HfPtIn5 (P4/mmm)

HfPtIn5 was built from HfIrGa5 (P4/mmm) by replacing Ga by In, then replacing Ir by Pt.

Method
We optimised the atoms and lattice with plane-wave r2SCAN in our DFT code, keeping the symmetry. For comparison we relaxed it with the hybrid HSE06 (our DFT code), PBEsol (our DFT code) and the machine-learned potential PET-OMat-S.

Computing times, on virtual CPUs of a shared AMD EPYC server
Method | k-points | One run
r2SCAN (our DFT code) | 8×8×5 | 57 s on 1 CPU
PBEsol (our DFT code) | 8×8×5 | 42 s on 1 CPU
MS-B86bl (VASP) | 8×8×5 | not given
r2SCAN+rVV10 (our DFT code) | 8×8×5 | 35 s on 1 CPU
HSE06 (our DFT code) | 7×7×4 | 57 s on 4 CPUs
HISS (our DFT code) | 7×7×4 | 70 s on 4 CPUs
PET-OMat-S | n/a | under 1 s on 1 CPU
One run is the wall time to compute the 7-atom cell from scratch, at fixed geometry with those k-points, plus any analysis of its bands, orbitals and charges, which differs between methods.

HSE06 tends to make a metal's bands too wide and its moments too large, so a GGA is often nearer to measurement. The density of states is a broadened average over interpolated bands, and can be 20% or more from the value at the Fermi level itself.

Structure
The crystal is tetragonal (P4/mmm). Its primitive cell in POSCAR format:
HfPtIn5
1.0
4.6306 0 0
0 4.6306 0
0 0 7.2158
In Hf Pt
5 1 1
Direct
0.5 0.5 0
0 0.5 0.2879
0 0.5 0.7121
0.5 0 0.2879
0.5 0 0.7121
0 0 0
0 0 0.5

Properties
Property | r2SCAN | HSE06 | PBEsol | PET-OMat-S
Formation energy (eV/atom) | −0.266 | −0.280 | −0.214 | −0.191
Volume per atom (Å³) | 22.10 | 22.15 | 21.71 | 22.74
Bulk modulus (GPa) | 91 | 89 | 91 | 76
Density of states at E_F (states/eV per atom) | 0.39 | 0.34 | 0.43 | n/a
Shear modulus (GPa) | 24 | n/a | 25 | 22
Debye temperature from elasticity (K) | 182 | n/a | 187 | 175
Highest phonon at Γ (cm⁻¹) | n/a | 170 | 172 | 160

It has no band gap in r2SCAN, and the states at the Fermi level are mainly In p and Hf d. It has none in HSE06 or HISS either.

Stability
At 0 K, PBEsol finds no imaginary vibration at the zone centre.